Crystal record: HfZrNb2N4 (P-6m2)

HfZrNb2N4 was modelled from HfTaNb2N4 (P-6m2; itself made from NbN by substitution) by replacing Ta by Zr.

How was it computed?
The DFT code relaxed the cell in PBEsol, with the DFT code's soft PAW datasets, plane waves to 420 eV, Gaussian smearing of 0.1 eV. A copy was also relaxed with the machine-learned potential PET-MAD-S 1.6 and r2SCAN.

Computing times, on virtual CPUs of a shared Intel Xeon (Granite Rapids) server
Method | k-points | One run
PBEsol | 14×14×3 | 54 s on 1 CPU
r2SCAN | 14×14×3 | 31 s on 1 CPU
PET-MAD-S 1.6 | n/a | under 1 s on 1 CPU
One run is the wall time to compute the 8-atom cell from scratch, at fixed geometry with those k-points, plus any analysis of its bands, orbitals and charges, which differs between methods.

The resistivity is only the part that phonons cause in a perfect, ordered crystal, by the Boltzmann equation with harmonic phonons and no thermal expansion. In tests, half of 39 compounds measured 1.2 to 2 times PBEsol's, in part from their defects. A third measured more, carbides often several times as much, and a few somewhat less. Spin-orbit coupling is left out, and can matter with Hf: in tests with Ta, W, Re, Ir and Pt, leaving it out put the resistivity 4 to 36% low. The mean over directions is the inverse of the mean conductivity, and is near a polycrystal's value.

What does the calculation predict?
Property | PBEsol | PET-MAD-S 1.6 | r2SCAN
Formation energy (eV/atom) | −1.564 | −1.654 | −1.557
Volume per atom (Å³) | 10.98 | 11.19 | 11.20
Resistivity from phonons at 300 K (mean over directions), in μΩ cm | 26.4 | n/a | n/a
Bulk modulus (GPa) | 302 | 239 | 296

It has no band gap in PBEsol, and the states at the Fermi level are mainly Zr d, Hf d and Nb d.

What is known of its stability?
At 0 K, PBEsol finds no imaginary vibration in a supercell of 144 atoms.

Where are the atoms?
The crystal is hexagonal (P-6m2). Its primitive cell in extended XYZ format, in Å:
8
Lattice="3.0336 0 0 -1.5168 2.6272 0 0 0 11.0166" pbc="T T T"
N 1.517 0.876 1.409
N 1.517 0.876 9.608
N 1.517 0.876 6.952
N 1.517 0.876 4.065
Nb 0 1.751 2.747
Nb 0 1.751 8.27
Hf 0 0 0
Zr 0 0 5.508